Computed properties of La3Ru2Cu4 (C2/m)

The starting structure is a calculated one from the Alexandria database (agm005673622).

How was it computed?
Structure relaxed by r2SCAN in our DFT code. Also run on that structure: the hybrid HSE06 (our DFT code). Relaxed separately: PBEsol (our DFT code) and the machine-learned potential MACE-MPA-0.

Computing times, on virtual CPUs of a shared AMD EPYC server
Method | k-points | One run
r2SCAN (our DFT code) | 8×8×4 | 1.8 min on 1 CPU
r2SCAN (VASP) | 8×8×4 | not given
PBEsol (our DFT code) | 8×8×4 | 57 s on 1 CPU
TASK (VASP) | 8×8×4 | not given
r2SCAN+SOC (our DFT code) | 8×8×4 | 71 s on 4 CPUs
HSE06 (our DFT code) | 8×8×4 | 84 s on 8 CPUs
MACE-MPA-0 | n/a | under 1 s on 1 CPU
One run is the wall time to compute the 9-atom cell from scratch, at fixed geometry with those k-points, plus any analysis of its bands, orbitals and charges, which differs between methods.

HSE06 tends to make a metal's bands too wide and its moments too large, so a GGA is often nearer to measurement. The density of states is a broadened average over interpolated bands, and can be 20% or more from the value at the Fermi level itself.

Where are the atoms?
data_La3Ru2Cu4
_symmetry_space_group_name_H-M 'C2/m'
_symmetry_Int_Tables_number 12
_cell_length_a 10.984
_cell_length_b 4.225
_cell_length_c 8.3
_cell_angle_alpha 90
_cell_angle_beta 103.98
_cell_angle_gamma 90
loop_
_atom_site_label
_atom_site_fract_x
_atom_site_fract_y
_atom_site_fract_z
Cu1 0.0464 0 0.3828
Cu2 0.7238 0 0.0536
Ru1 0.6088 0 0.2732
La1 0 0 0
La2 0.325 0 0.3461

What is known of its stability?
At 0 K, PBEsol finds no imaginary vibration at the zone centre, though MACE-MPA-0 finds almost no stiffness against one strain.

What does the calculation predict?
Property | r2SCAN | HSE06 | PBEsol | MACE-MPA-0
Formation energy (eV/atom) | −0.123 | n/a | −0.057 | −0.131
Volume per atom (Å³) | 20.76 | n/a | 19.97 | 20.84
Bulk modulus (GPa) | n/a | n/a | 88 | n/a
Density of states at E_F (states/eV per atom) | 0.60 | 0.44 | 0.62 | n/a
Highest phonon at Γ (cm⁻¹) | n/a | n/a | 230 | 217

It has no band gap in r2SCAN. It has none in HSE06 either.